Relaxed structures: AlBN2

In AlBN2, every Al atom was replaced by Sc or In. Each began in the structure of AlBN2, and the atoms and the lattice relaxed within its symmetry.

ScBN2 (Pmmn), held on the lattice of AlBN2, relaxed in rev-vdW-DF2 (VASP):
{"group": "Pmmn", "origin": 2, "cell": {"a": 2.768, "b": 5.425, "c": 5.052}, "sites": [["B", "2a", 0.25, 0.25, 0.3857], ["N", "2a", 0.25, 0.25, 0.1103], ["N", "2b", 0.25, 0.75, 0.5086], ["Sc", "2b", 0.25, 0.75, 0.1361]]}
